Relaxed structures: SrLaCu2Sb2

Films of SrLaCu2Sb2 with (11-20) faces were cut to different thicknesses. Each has the bulk's composition, and bare surfaces. Indices refer to the conventional cell of the ordered crystal (P-3m1). The in-plane lattice was held at the bulk's, and all atoms relaxed.

SrLaCu2Sb2 (P-3m1), relaxed in PBEsol:
{"group": "P-3m1", "cell": {"a": 4.41, "c": 8.75}, "sites": [["Cu", "2d", "1/3", "2/3", 0.2794], ["La", "1b", 0, 0, 0.5], ["Sb", "2d", "1/3", "2/3", 0.7466], ["Sr", "1a", 0, 0, 0]]}

The (11-20) surface of SrLaCu2Sb2 (P-3m1), 4.4 Å film, relaxed in r2SCAN:
12
Lattice="8.9356 0 0 0 7.7003 0 0 0 15.2048" pbc="T T F"
Sb 2.259 1.344 6.329
Sb 6.677 6.356 6.329
Cu 6.548 1.151 6.726
Sr 0 3.85 6.688
Cu 2.388 6.549 6.726
La 4.468 3.85 6.835
La 4.468 0 8.37
Sr 0 0 8.516
Cu 2.388 2.699 8.479
Cu 6.548 5.001 8.479
Sb 6.677 2.506 8.876
Sb 2.259 5.194 8.876

The (11-20) surface of SrLaCu2Sb2 (P-3m1), 4.4 Å film, relaxed in PBEsol:
12
Lattice="8.7499 0 0 0 7.6379 0 0 0 15.2048" pbc="T T F"
Sb 2.231 1.318 6.324
Sb 6.519 6.32 6.324
Cu 6.394 1.171 6.719
Sr 0 3.819 6.715
Cu 2.356 6.467 6.719
La 4.375 3.819 6.821
La 4.375 0 8.384
Sr 0 0 8.49
Cu 2.356 2.648 8.486
Cu 6.394 4.99 8.486
Sb 6.519 2.501 8.881
Sb 2.231 5.137 8.881

The (11-20) surface of SrLaCu2Sb2 (P-3m1), 6.6 Å film, relaxed in r2SCAN:
18
Lattice="8.9356 0 0 0 7.7003 0 0 0 17.4096" pbc="T T F"
Sb 2.344 1.384 6.36
Sb 6.592 6.316 6.36
Sr 0 3.85 6.466
La 4.468 3.85 6.538
Cu 6.451 1.132 6.676
Cu 2.485 6.569 6.676
Sr 0 0 8.705
La 4.468 0 8.705
Cu 2.418 2.454 8.705
Sb 6.67 2.655 8.705
Sb 2.266 5.045 8.705
Cu 6.518 5.247 8.705
Cu 6.451 1.132 10.734
Cu 2.485 6.569 10.734
Sr 0 3.85 10.944
La 4.468 3.85 10.871
Sb 2.344 1.384 11.049
Sb 6.592 6.316 11.049

The (11-20) surface of SrLaCu2Sb2 (P-3m1), 6.6 Å film, relaxed in PBEsol:
18
Lattice="8.7499 0 0 0 7.6379 0 0 0 17.4096" pbc="T T F"
Sb 2.316 1.366 6.364
Sb 6.434 6.272 6.364
Sr 0 3.819 6.487
La 4.375 3.819 6.568
Cu 6.286 1.134 6.689
Cu 2.463 6.504 6.689
Sr 0 0 8.705
La 4.375 0 8.705
Cu 2.379 2.419 8.705
Sb 6.534 2.648 8.705
Sb 2.216 4.99 8.705
Cu 6.371 5.219 8.705
Cu 6.286 1.134 10.721
Cu 2.463 6.504 10.721
La 4.375 3.819 10.842
Sr 0 3.819 10.922
Sb 2.316 1.366 11.045
Sb 6.434 6.272 11.045

The (11-20) surface of SrLaCu2Sb2 (P-3m1), 8.8 Å film, relaxed in r2SCAN:
24
Lattice="8.9356 0 0 0 7.7003 0 0 0 19.6144" pbc="T T F"
Sb 2.301 1.444 6.312
Sb 6.635 6.256 6.312
Sr 0 3.85 6.498
Cu 6.51 0.984 6.79
La 4.468 3.85 6.774
Cu 2.425 6.717 6.79
Sr 0 0 8.539
Cu 2.515 2.496 8.682
Sb 6.742 2.612 8.693
Sb 2.193 5.088 8.693
Cu 6.42 5.205 8.682
La 4.468 0 8.779
La 4.468 3.85 10.836
Sb 2.193 1.238 10.922
Cu 6.42 1.355 10.933
Cu 2.515 6.346 10.933
Sb 6.742 6.463 10.922
Sr 0 3.85 11.076
La 4.468 0 12.841
Cu 2.425 2.867 12.825
Cu 6.51 4.834 12.825
Sr 0 0 13.116
Sb 6.635 2.406 13.302
Sb 2.301 5.294 13.302

The (11-20) surface of SrLaCu2Sb2 (P-3m1), 8.8 Å film, relaxed in PBEsol:
24
Lattice="8.7499 0 0 0 7.6379 0 0 0 19.6144" pbc="T T F"
Sb 2.282 1.416 6.33
Sb 6.468 6.222 6.33
Sr 0 3.819 6.528
Cu 6.326 1.014 6.794
La 4.375 3.819 6.781
Cu 2.424 6.624 6.794
Sr 0 0 8.521
Cu 2.449 2.47 8.685
Sb 6.605 2.605 8.718
Sb 2.144 5.033 8.718
Cu 6.301 5.168 8.685
La 4.375 0 8.77
La 4.375 3.819 10.844
Sb 2.144 1.214 10.896
Cu 6.301 1.349 10.93
Cu 2.449 6.289 10.93
Sb 6.605 6.424 10.896
Sr 0 3.819 11.093
La 4.375 0 12.833
Cu 2.424 2.805 12.821
Cu 6.326 4.833 12.821
Sr 0 0 13.087
Sb 6.468 2.403 13.284
Sb 2.282 5.235 13.284
